Relaxed structures: C3HClTe3

Hydrostatic pressure was applied to C3HClTe3. The atoms and the lattice relaxed at each pressure.

C3HClTe3 (P21/c), relaxed in r2SCAN+D3(BJ):
{"group": "P2_1/c", "cell": {"a": 4.383, "b": 11.282, "c": 14.936, "beta": 95.35}, "sites": [["C", "4e", 0.3131, 0.1393, 0.8763], ["C", "4e", 0.3396, 0.6384, 0.0805], ["C", "4e", 0.3468, 0.6918, 0.0008], ["Cl", "4e", 0.1826, 0.6291, 0.9014], ["H", "4e", 0.2327, 0.5529, 0.0883], ["Te", "4e", 0.0937, 0.502, 0.314], ["Te", "4e", 0.4311, 0.1449, 0.013], ["Te", "4e", 0.4653, 0.2209, 0.304]]}

C3HClTe3 (P21/c), relaxed in HSE06+D3(BJ):
{"group": "P2_1/c", "cell": {"a": 4.203, "b": 11.192, "c": 14.723, "beta": 95.62}, "sites": [["C", "4e", 0.3102, 0.1366, 0.8747], ["C", "4e", 0.3359, 0.6397, 0.0822], ["C", "4e", 0.3438, 0.6926, 0.0013], ["Cl", "4e", 0.1788, 0.6285, 0.9008], ["H", "4e", 0.2262, 0.5533, 0.0903], ["Te", "4e", 0.0851, 0.5064, 0.3126], ["Te", "4e", 0.4282, 0.1433, 0.0125], ["Te", "4e", 0.4673, 0.2242, 0.3012]]}

C3HClTe3 (P21/c), at 2 GPa, relaxed in r2SCAN+D3(BJ):
{"group": "P2_1/c", "cell": {"a": 4.098, "b": 11.129, "c": 14.486, "beta": 93.7}, "sites": [["C", "4e", 0.308, 0.1421, 0.8771], ["C", "4e", 0.3423, 0.6309, 0.0776], ["C", "4e", 0.3448, 0.6886, 0.9969], ["Cl", "4e", 0.1764, 0.6274, 0.8941], ["H", "4e", 0.2363, 0.5426, 0.0847], ["Te", "4e", 0.0875, 0.5007, 0.3114], ["Te", "4e", 0.4309, 0.1436, 0.0168], ["Te", "4e", 0.462, 0.2135, 0.3033]]}

C3HClTe3 (P21/c), at 2 GPa, relaxed in rVV10:
{"group": "P2_1/c", "cell": {"a": 4.109, "b": 11.226, "c": 14.552, "beta": 93.03}, "sites": [["C", "4e", 0.3034, 0.1455, 0.878], ["C", "4e", 0.3436, 0.6268, 0.0752], ["C", "4e", 0.3454, 0.6857, 0.995], ["Cl", "4e", 0.1757, 0.6261, 0.8911], ["H", "4e", 0.238, 0.5385, 0.0823], ["Te", "4e", 0.0808, 0.003, 0.811], ["Te", "4e", 0.4279, 0.1455, 0.0186], ["Te", "4e", 0.4614, 0.2086, 0.304]]}

C3HClTe3 (P21/c), at 2 GPa, relaxed in HSE06+D3(BJ):
{"group": "P2_1/c", "cell": {"a": 3.986, "b": 11.06, "c": 14.296, "beta": 94.09}, "sites": [["C", "4e", 0.3057, 0.1394, 0.8756], ["C", "4e", 0.3382, 0.6332, 0.0805], ["C", "4e", 0.3401, 0.6897, 0.9984], ["Cl", "4e", 0.1722, 0.6267, 0.8949], ["H", "4e", 0.2308, 0.5444, 0.0883], ["Te", "4e", 0.0781, 0.5044, 0.3108], ["Te", "4e", 0.431, 0.1425, 0.0161], ["Te", "4e", 0.4639, 0.2181, 0.2999]]}

C3HClTe3 (P21/c), at 4 GPa, relaxed in r2SCAN+D3(BJ):
{"group": "P2_1/c", "cell": {"a": 3.951, "b": 11.027, "c": 14.183, "beta": 92.09}, "sites": [["C", "4e", 0.3055, 0.1449, 0.8789], ["C", "4e", 0.3428, 0.6866, 0.9937], ["C", "4e", 0.3473, 0.6254, 0.0749], ["Cl", "4e", 0.1733, 0.6273, 0.8891], ["H", "4e", 0.2439, 0.5351, 0.0812], ["Te", "4e", 0.0857, 0.0019, 0.8107], ["Te", "4e", 0.4349, 0.1425, 0.0199], ["Te", "4e", 0.4569, 0.2071, 0.3041]]}

C3HClTe3 (P21/c), at 4 GPa, relaxed in rVV10:
{"group": "P2_1/c", "cell": {"a": 3.975, "b": 11.169, "c": 14.225, "beta": 91.36}, "sites": [["C", "4e", 0.3, 0.1479, 0.8792], ["C", "4e", 0.3435, 0.6841, 0.9937], ["C", "4e", 0.3487, 0.6227, 0.0744], ["Cl", "4e", 0.1723, 0.6255, 0.888], ["H", "4e", 0.2469, 0.5327, 0.0813], ["Te", "4e", 0.078, 0.0055, 0.8104], ["Te", "4e", 0.4319, 0.145, 0.0212], ["Te", "4e", 0.4562, 0.2044, 0.3031]]}

C3HClTe3 (P21/c), at 4 GPa, relaxed in HSE06+D3(BJ):
{"group": "P2_1/c", "cell": {"a": 3.857, "b": 10.95, "c": 14.04, "beta": 92.46}, "sites": [["C", "4e", 0.3043, 0.143, 0.8775], ["C", "4e", 0.3382, 0.6876, 0.9949], ["C", "4e", 0.3417, 0.6271, 0.077], ["Cl", "4e", 0.1687, 0.6274, 0.8895], ["H", "4e", 0.2359, 0.5363, 0.0837], ["Te", "4e", 0.0781, 0.5008, 0.3101], ["Te", "4e", 0.4336, 0.1417, 0.0191], ["Te", "4e", 0.4601, 0.2105, 0.3016]]}

C3HClTe3 (P21/c), at 6 GPa, relaxed in r2SCAN+D3(BJ):
{"group": "P2_1/c", "cell": {"a": 3.85, "b": 10.973, "c": 13.933, "beta": 90.65}, "sites": [["C", "4e", 0.3022, 0.1473, 0.8799], ["C", "4e", 0.3412, 0.6855, 0.9924], ["C", "4e", 0.352, 0.6217, 0.0737], ["Cl", "4e", 0.17, 0.6273, 0.8864], ["H", "4e", 0.2523, 0.5301, 0.0796], ["Te", "4e", 0.0853, 0.0045, 0.81], ["Te", "4e", 0.4383, 0.142, 0.022], ["Te", "4e", 0.4521, 0.2032, 0.3037]]}

C3HClTe3 (P21/c), at 6 GPa, relaxed in rVV10:
{"group": "P2_1/c", "cell": {"a": 3.877, "b": 11.127, "c": 13.967, "beta": 90.15}, "sites": [["C", "4e", 0.297, 0.1499, 0.1196], ["C", "4e", 0.3419, 0.683, 0.0074], ["C", "4e", 0.3541, 0.6193, 0.9263], ["Cl", "4e", 0.1697, 0.6255, 0.1144], ["H", "4e", 0.2558, 0.5282, 0.9198], ["Te", "4e", 0.0779, 0.0078, 0.1901], ["Te", "4e", 0.4365, 0.1445, 0.9768], ["Te", "4e", 0.4505, 0.2009, 0.6974]]}
